Relaxed structures: CaSi

In CaSi, every Si atom was replaced by Ga, Ge or Sn. Each began in the structure of CaSi, and the atoms and the lattice relaxed within its symmetry.

CaSi (Cmcm), relaxed in BLYP (VASP):
{"group": "Cmcm", "cell": {"a": 4.608, "b": 10.805, "c": 3.951}, "sites": [["Ca", "4c", 0, 0.1382, 0.75], ["Si", "4c", 0, 0.4299, 0.75]]}

CaGa (Cmcm), relaxed in BLYP (VASP):
{"group": "Cmcm", "cell": {"a": 4.23, "b": 11.52, "c": 4.473}, "sites": [["Ca", "4c", 0, 0.1434, 0.25], ["Ga", "4c", 0, 0.4295, 0.25]]}

CaGa (Cmcm), relaxed in r2SCAN (our DFT code):
{"group": "Cmcm", "cell": {"a": 4.214, "b": 11.387, "c": 4.331}, "sites": [["Ca", "4c", 0, 0.1444, 0.25], ["Ga", "4c", 0, 0.4347, 0.25]]}

CaGe (Cmcm), relaxed in BLYP (VASP):
{"group": "Cmcm", "cell": {"a": 4.628, "b": 10.983, "c": 4.12}, "sites": [["Ca", "4c", 0, 0.1353, 0.75], ["Ge", "4c", 0, 0.4218, 0.75]]}

CaGe (Cmcm), relaxed in PBE (SIESTA):
{"group": "Cmcm", "cell": {"a": 4.569, "b": 10.916, "c": 4.052}, "sites": [["Ca", "4c", 0, 0.1368, 0.75], ["Ge", "4c", 0, 0.4224, 0.75]]}

CaSn (Cmcm), relaxed in BLYP (VASP):
{"group": "Cmcm", "cell": {"a": 4.895, "b": 11.727, "c": 4.482}, "sites": [["Ca", "4c", 0, 0.1319, 0.75], ["Sn", "4c", 0, 0.4133, 0.75]]}

CaGa (Cmcm), held on the lattice of CaSi, relaxed in PBEsol (our DFT code) (doubtful):
{"group": "Cmcm", "cell": {"a": 4.471, "b": 10.656, "c": 3.864}, "sites": [["Ca", "4c", 0, 0.143, 0.75], ["Ga", "4c", 0, 0.4283, 0.75]]}

CaGa (Cmcm), held on the lattice of CaSi, relaxed in BLYP (VASP):
{"group": "Cmcm", "cell": {"a": 4.608, "b": 10.806, "c": 3.951}, "sites": [["Ca", "4c", 0, 0.1421, 0.75], ["Ga", "4c", 0, 0.4262, 0.75]]}

CaGa (Cmcm), held on the lattice of CaSi, relaxed in r2SCAN (our DFT code):
{"group": "Cmcm", "cell": {"a": 4.543, "b": 10.694, "c": 3.904}, "sites": [["Ca", "4c", 0, 0.1424, 0.75], ["Ga", "4c", 0, 0.4296, 0.75]]}

CaGa (Cmcm), held on the lattice of CaSi, relaxed in PBE (SIESTA):
{"group": "Cmcm", "cell": {"a": 4.535, "b": 10.754, "c": 3.904}, "sites": [["Ca", "4c", 0, 0.1426, 0.75], ["Ga", "4c", 0, 0.4261, 0.75]]}
